Relaxed structures: WMo3SSe7

In WMo3SSe7, every Mo atom was replaced by Ti or Nb. Each began in the structure of WMo3SSe7, and the atoms and the lattice relaxed within its symmetry.

WTi3SSe7 (P3m1), relaxed in r2SCAN+D3(BJ):
{"group": "P3m1", "cell": {"a": 3.409, "c": 25.499}, "sites": [["S", "1a", 0, 0, 0.1862], ["Se", "1a", 0, 0, 0.0653], ["Se", "1a", 0, 0, 0.5605], ["Se", "1a", 0, 0, 0.6879], ["Se", "1c", "2/3", "1/3", 0.3089], ["Se", "1c", "2/3", "1/3", 0.4356], ["Se", "1c", "2/3", "1/3", 0.8127], ["Se", "1c", "2/3", "1/3", 0.9394], ["Ti", "1a", 0, 0, 0.3721], ["Ti", "1a", 0, 0, 0.8763], ["Ti", "1c", "2/3", "1/3", 0.1308], ["W", "1c", "2/3", "1/3", 0.6243]]}

WTi3SSe7 (P3m1), relaxed in rVV10:
{"group": "P3m1", "cell": {"a": 3.461, "c": 25.545}, "sites": [["S", "1a", 0, 0, 0.1864], ["Se", "1a", 0, 0, 0.0643], ["Se", "1a", 0, 0, 0.5596], ["Se", "1a", 0, 0, 0.6892], ["Se", "1c", "2/3", "1/3", 0.3075], ["Se", "1c", "2/3", "1/3", 0.436], ["Se", "1c", "2/3", "1/3", 0.8123], ["Se", "1c", "2/3", "1/3", 0.9407], ["Ti", "1a", 0, 0, 0.3716], ["Ti", "1a", 0, 0, 0.8768], ["Ti", "1c", "2/3", "1/3", 0.1311], ["W", "1c", "2/3", "1/3", 0.6245]]}

WNb3SSe7 (P3m1), relaxed in rVV10:
{"group": "P3m1", "cell": {"a": 3.449, "c": 25.919}, "sites": [["Nb", "1a", 0, 0, 0.3724], ["Nb", "1a", 0, 0, 0.8759], ["Nb", "1c", "2/3", "1/3", 0.1307], ["S", "1a", 0, 0, 0.189], ["Se", "1a", 0, 0, 0.0633], ["Se", "1a", 0, 0, 0.56], ["Se", "1a", 0, 0, 0.6882], ["Se", "1c", "2/3", "1/3", 0.3063], ["Se", "1c", "2/3", "1/3", 0.4386], ["Se", "1c", "2/3", "1/3", 0.8096], ["Se", "1c", "2/3", "1/3", 0.942], ["W", "1c", "2/3", "1/3", 0.6241]]}

WTi3SSe7 (P3m1), held on the lattice of WMo3SSe7, relaxed in r2SCAN+D3(BJ):
{"group": "P3m1", "cell": {"a": 3.283, "c": 25.894}, "sites": [["S", "1a", 0, 0, 0.1869], ["Se", "1a", 0, 0, 0.0653], ["Se", "1a", 0, 0, 0.5596], ["Se", "1a", 0, 0, 0.6885], ["Se", "1c", "2/3", "1/3", 0.3084], ["Se", "1c", "2/3", "1/3", 0.4358], ["Se", "1c", "2/3", "1/3", 0.8125], ["Se", "1c", "2/3", "1/3", 0.9399], ["Ti", "1a", 0, 0, 0.372], ["Ti", "1a", 0, 0, 0.8763], ["Ti", "1c", "2/3", "1/3", 0.1308], ["W", "1c", "2/3", "1/3", 0.6241]]}

WTi3SSe7 (P3m1), held on the lattice of WMo3SSe7, relaxed in rVV10:
{"group": "P3m1", "cell": {"a": 3.337, "c": 26.108}, "sites": [["S", "1a", 0, 0, 0.1871], ["Se", "1a", 0, 0, 0.0649], ["Se", "1a", 0, 0, 0.5588], ["Se", "1a", 0, 0, 0.6893], ["Se", "1c", "2/3", "1/3", 0.3076], ["Se", "1c", "2/3", "1/3", 0.4361], ["Se", "1c", "2/3", "1/3", 0.812], ["Se", "1c", "2/3", "1/3", 0.9405], ["Ti", "1a", 0, 0, 0.3717], ["Ti", "1a", 0, 0, 0.8764], ["Ti", "1c", "2/3", "1/3", 0.1314], ["W", "1c", "2/3", "1/3", 0.6241]]}
